Magnetic moments of Ni2SbVO6 (R3)

The starting structure is that of InSbNi2O6 (R3), with In replaced by V.

VASP relaxed the atoms and the lattice in PBE+U, with PBE PAW potentials (O, V_pv, Ni_pv, Sb), a 520 eV cutoff, Gaussian smearing of 0.05 eV, U = 3.25 eV on V d, U = 6.2 eV on Ni d and 5×5×5 k-points along the computed cell's own vectors. r2SCAN was run once at that geometry, with no U, from the same starting spins. The spins are collinear and spin–orbit coupling is left out, so no moment has an orbital part. An atom's moment is the part within a sphere round it, so the atoms' moments needn't add up to the cell's. In a test, such moments on V to Ni lay typically 0.2 to 0.4 μB from measured ordered moments. In a test, a search of spin orders like the one below ended with antiparallel spins for three in four known antiferromagnets, and with parallel ones for seven in eight ferromagnets.

Computing times, on virtual CPUs of a shared server
Method | k-points | Work | Runs | Total CPU time
PBE+U (VASP) | 5×5×5 | 1 cell of 10 atoms, relaxed | 12 | 38 min
r2SCAN (VASP) | 5×5×5 | 1 cell of 10 atoms, fixed geometry | 1 | 7.7 min
A total includes any relaxation, mostly from another method's geometry, and further runs for band edges, spin states, other properties or references, whose cells and meshes can differ.

The PBE+U formation energy is against the pure elements, each relaxed by the same method but with no U on V or Ni. It includes the fitted corrections of Wang et al. (2021) that the Materials Project uses: −0.687 eV for each O, −1.700 eV for each V and −2.541 eV for each Ni. In a test on known compounds, such values lay typically 0.05 eV per atom from measured enthalpies, and over 0.18 in one case of ten. It doesn't show whether the crystal is stable against other compounds.

Net spin moment of the 10-atom cell: PBE+U gives 2.00 μB, r2SCAN gives 2.00 μB
Formation energy: PBE+U gives −1.825 eV/atom
Volume: PBE+U gives 10.83 Å³ per atom

In PBE+U the state given has antiparallel spins that don't cancel, and a gap at the computed k-points. Its spins started with sizes of 3 μB on V and 3 μB on Ni. The crystal was first relaxed from a start with parallel spins, and two other patterns of signs were then tried at that geometry. The lower lay 17 meV per atom of Ni or V below the first state, so it was relaxed in its turn and is the one given. The first had parallel spins, with a net moment of 6.00 μB for this cell. An order that wasn't tried may lie lower. The relaxation kept the symmetry of the atoms and their starting spins. Any distortions of under 0.02 Å were then averaged out.

The crystal is trigonal, R3 (No. 146, hexagonal axes), with a = 5.179 Å, c = 13.994 Å. These and the sites are of the conventional cell, and the computed one has 10 atoms.

Element | Site | Position | Spin moment in PBE+U (μB) | Spin moment in r2SCAN (μB)
O | 9b | 0.3133, 0.0153, 0.0979 | −0.01 | −0.01
O | 9b | 0.3230, 0.3604, 0.2667 | 0.00 | 0.00
V | 3a | 0, 0, 0.1980 | 1.88 | 1.82
Ni | 3a | 0, 0, 0.9953 | −1.76 | −1.62
Ni | 3a | 0, 0, 0.4936 | 1.78 | 1.65
Sb | 3a | 0, 0, 0.6955 | 0.02 | 0.03